Monoclinic Co3Au3In2 from first principles

The starting structure is that of Au3In (Pmmn), with 1/2 of the Au replaced by Co in one ordered arrangement.

How was it computed?
We optimised the atoms and lattice with plane-wave PBEsol, keeping the symmetry. We then ran the hybrid HSE06 on the result. For comparison we relaxed it with the machine-learned potential MACE-MPA-0.

Computing times, on virtual CPUs of a shared AMD EPYC server
Method | k-points | One run
PBEsol | 7×6×3 | 3.6 min on 6 CPUs
r2SCAN | 7×6×3 | 2.8 min on 16 CPUs
HSE06 | 7×6×3 | 17 min on 16 CPUs
MACE-MPA-0 | n/a | under 1 s on 1 CPU
PBEsol+DMFT (w2dynamics) | 8×8×6 | not given
One run is the wall time to compute the 16-atom cell from scratch, at fixed geometry with those k-points, plus any analysis of its bands, orbitals and charges, which differs between methods. DMFT's k-points and times are for primitive cells, which can have fewer atoms, and one run covers its bands and all the iterations of its loop.

HSE06 tends to make a metal's bands too wide and its moments too large, so a GGA is often nearer to measurement. The density of states is a broadened average over interpolated bands, and can be 20% or more from the value at the Fermi level itself. Bulk Co3Au3In2 was computed with one antiparallel order, which can lower its symmetry. At its relaxed geometry under PBEsol, the parallel order ends about 15 meV per magnetic atom higher, and no other order was tried.

Where are the atoms?
data_Co3Au3In2
_symmetry_space_group_name_H-M 'Pm'
_symmetry_Int_Tables_number 6
_cell_length_a 4.858
_cell_length_b 4.492
_cell_length_c 5.608
_cell_angle_alpha 90
_cell_angle_beta 91.75
_cell_angle_gamma 90
loop_
_atom_site_label
_atom_site_fract_x
_atom_site_fract_y
_atom_site_fract_z
Co1 0.6667 0.5 0.9963
Co2 0.1874 0.5 0.7591
Co3 0.8207 0 0.241
In1 0.672 0.5 0.4985
In2 0.351 0 0.0034
Au1 0.3134 0 0.5008
Au2 0.8467 0 0.7669
Au3 0.1422 0.5 0.234

What is known of its stability?
At 0 K, MACE-MPA-0 finds no imaginary vibration in a supercell of 64 atoms. In PBEsol it is unstable against its elements.

What does the calculation predict?
Property | Method and value
Formation energy (eV/atom) | PBEsol gives 0.131, MACE-MPA-0 gives 0.149
Volume per atom (Å³) | PBEsol gives 15.29, MACE-MPA-0 gives 16.20
Bulk modulus (GPa) | MACE-MPA-0 gives 100
Density of states within 0.4 eV of E_F (states/eV per atom) | PBEsol gives 1.01, HSE06 gives 0.28

It has no band gap in PBEsol, and the states at the Fermi level are mainly Co d. It has none in HSE06 either. Dynamical mean-field theory (PBEsol+DMFT in w2dynamics; U = 7.3 eV and J = 0.88 eV on Co d) describes the paramagnet at 600 K. Such results depend on U and J. The paramagnet is a metal whose quasiparticles are damped, so its mass enhancement is rough. It has a mass enhancement of 3.4 and unscreened d moments of up to 1.2 μB.